Trigonal Pb3SSe2 from first principles

This crystal was modelled from Ge3SSe2 (P-3m1; itself made from GeSe by substitution) by replacing Ge by Pb.

How was it computed?
Structure relaxed by PBE in the program GPAW. Also run on that structure: SCAN (VASP). Relaxed separately: the machine-learned potential PET-MAD-S 1.6.

Computing times, on virtual CPUs of a shared server
Method | k-points | One run
PBE (GPAW) | 6×6×2 | 90 s on 2 CPUs
SCAN (VASP) | 6×6×2 | not given
PET-MAD-S 1.6 | n/a | under 1 s on 1 CPU
One run is the wall time to compute the 6-atom cell from scratch, at fixed geometry with those k-points, plus any analysis of its bands, orbitals and charges, which differs between methods.

Spin-orbit coupling is left out of the properties listed below, though the crystal holds Pb. The formation energy's elemental references include the S8 molecule.

What does the calculation predict?
Band gap (eV): PBE gives 0.38, SCAN gives 0.64
Formation energy (eV/atom): PBE gives −0.554, PET-MAD-S 1.6 gives −0.690
Volume per atom (Å³): PBE gives 28.92, PET-MAD-S 1.6 gives 28.61
Bulk modulus (GPa): PET-MAD-S 1.6 gives 50
Shear modulus (GPa): PET-MAD-S 1.6 gives 24

In PBE the gap is nearly direct; the valence edge is mainly Se p and Pb s; the conduction edge is mainly Pb p. Local-orbital LDA in the program CP2K disagrees on the band gap, giving 0.00 eV.

What is known of its stability?
The polar vibrations of monochalcogenides of Ge, Sn or Pb are sensitive to the pseudopotential, the basis and, with a narrow gap or none, the k-mesh. Under one functional, two programs can differ on them by tens of cm⁻¹, and even on whether the cell is stable, so a difference between methods needn't come from the functional. At 0 K, local-orbital LDA in the program CP2K finds no imaginary vibration at the zone centre.

Where are the atoms?
data_Pb3SSe2
_symmetry_space_group_name_H-M 'P-3m1'
_symmetry_Int_Tables_number 164
_cell_length_a 4.34
_cell_length_b 4.34
_cell_length_c 10.64
_cell_angle_alpha 90
_cell_angle_beta 90
_cell_angle_gamma 120
loop_
_atom_site_label
_atom_site_fract_x
_atom_site_fract_y
_atom_site_fract_z
S1 0 0 0.5
Pb1 0 0 0
Pb2 0.3333 0.6667 0.3416
Se1 0.6667 0.3333 0.1707